Monoclinic HfTiWSi6 from first principles

This crystal was derived from ZrTiWSi6 (P2; itself made from Ti2MoSi6 by substitution) by replacing Zr by Hf.

How was it computed?
VASP relaxed the cell in r2SCAN, with PBE PAW potentials (Si, Ti_sv, Hf_pv, W_sv), a 450 eV cutoff, Gaussian smearing of 0.1 eV. A copy was also relaxed with PBEsol (Quantum ESPRESSO), the machine-learned potential PET-OMAD-S and LAK (VASP).

Computing times, on virtual CPUs of a shared Intel Xeon server
Method | k-points | One run
r2SCAN (VASP) | 8×5×8 | not given
r2SCAN (GPAW) | 8×5×8 | 5.3 min on 8 CPUs
PBEsol (Quantum ESPRESSO) | 8×5×8 | not given
LAK (VASP) | 8×5×8 | not given
PET-OMAD-S | n/a | under 1 s on 1 CPU
One run is the wall time to compute the 9-atom cell from scratch, at fixed geometry with those k-points, plus any analysis of its bands, orbitals and charges, which differs between methods.

The density of states is a broadened average over interpolated bands, and can be 20% or more from the value at the Fermi level itself.

Where are the atoms?
data_HfTiWSi6
_symmetry_space_group_name_H-M 'P2'
_symmetry_Int_Tables_number 3
_cell_length_a 4.758
_cell_length_b 6.563
_cell_length_c 4.759
_cell_angle_alpha 90
_cell_angle_beta 119.48
_cell_angle_gamma 90
loop_
_atom_site_label
_atom_site_fract_x
_atom_site_fract_y
_atom_site_fract_z
Si1 0.3291 0.9945 0.1589
Si2 0.1532 0.6727 0.3123
Si3 0.8403 0.3326 0.1549
Ti1 0.5 0.6656 0
Hf1 0.5 0.3333 0.5
W1 0 0.0013 0.5

What does the calculation predict?
Formation energy (eV/atom): r2SCAN gives −0.415, PBEsol gives −0.562, PET-OMAD-S gives −0.546, LAK gives −0.304
Volume per atom (Å³): r2SCAN gives 14.37, PBEsol gives 14.23, PET-OMAD-S gives 14.24, LAK gives 14.55
Bulk modulus (GPa): PET-OMAD-S gives 161
Density of states at E_F (states/eV per atom): r2SCAN gives 0.23, PBEsol gives 0.25, LAK gives 0.22

It has no band gap in r2SCAN.

What is known of its stability?
At 0 K, PET-OMAD-S finds no imaginary vibration in a supercell of 72 atoms.